Relaxed structures: NiCuAl

One point defect at a time was put into NiCuAl: Ni vacancy; Al-on-Ni antisite. The perfect cell has 27 atoms. Its lattice was held, and the atoms relaxed.

NiCuAl (P3m1), relaxed in PBE (VASP):
{"group": "P3m1", "cell": {"a": 2.685, "c": 6.039}, "sites": [["Al", "1b", "1/3", "2/3", 0.3227], ["Cu", "1c", "2/3", "1/3", 0.6701], ["Ni", "1a", 0, 0, 0.0072]]}

A neutral Ni vacancy in NiCuAl (P3m1), 27-atom cell, relaxed in PBE (VASP):
{"group": "R3m", "cell": {"a": 8.056, "c": 18.118}, "sites": [["Al", "9b", 0.2207, 0.1103, 0.8964], ["Al", "9b", 0.2217, 0.4435, 0.8919], ["Al", "9b", 0.2219, 0.1109, 0.558], ["Cu", "9b", 0.1095, 0.5548, 0.1107], ["Cu", "9b", 0.1098, 0.5549, 0.4432], ["Cu", "9b", 0.1105, 0.221, 0.1075], ["Ni", "3a", 0, 0, 0.3311], ["Ni", "3a", 0, 0, 0.6643], ["Ni", "18c", 0.0009, 0.3391, 0.9974]]}

A neutral Al-on-Ni antisite in NiCuAl (P3m1), 27-atom cell, relaxed in PBE (VASP):
{"group": "R3m", "cell": {"a": 8.056, "c": 18.118}, "sites": [["Al", "3a", 0, 0, 0.0092], ["Al", "9b", 0.2214, 0.1107, 0.5611], ["Al", "9b", 0.2214, 0.4428, 0.5537], ["Al", "9b", 0.2222, 0.4444, 0.8928], ["Cu", "9b", 0.1005, 0.5502, 0.7804], ["Cu", "9b", 0.1092, 0.5546, 0.4416], ["Cu", "9b", 0.1102, 0.2205, 0.4416], ["Ni", "3a", 0, 0, 0.3306], ["Ni", "3a", 0, 0, 0.6646], ["Ni", "18c", 0.0074, 0.3403, 0.6637]]}
